Relaxed structures: NaMgSb

In NaMgSb, a fraction x of the Na atoms was replaced by K. Every composition used one cell of 12 atoms with 4 of these sites, and the atoms and the lattice relaxed.

NaMgSb (P4/nmm), relaxed in PBEsol (VASP):
{"group": "P4/nmm", "origin": 2, "cell": {"a": 4.608, "c": 7.636}, "sites": [["Mg", "2a", 0.25, 0.75, 0], ["Na", "2c", 0.25, 0.25, 0.6426], ["Sb", "2c", 0.25, 0.25, 0.2282]]}

K3NaMg4Sb4 (I4mm), relaxed in PBEsol (VASP):
{"group": "I4mm", "cell": {"a": 6.699, "c": 16.245}, "sites": [["K", "2a", 0, 0, 0.0708], ["K", "4b", 0, 0.5, 0.4274], ["Mg", "8c", 0.2488, 0.2488, 0.2492], ["Na", "2a", 0, 0, 0.5819], ["Sb", "2a", 0, 0, 0.3552], ["Sb", "2a", 0, 0, 0.8504], ["Sb", "4b", 0, 0.5, 0.145]]}
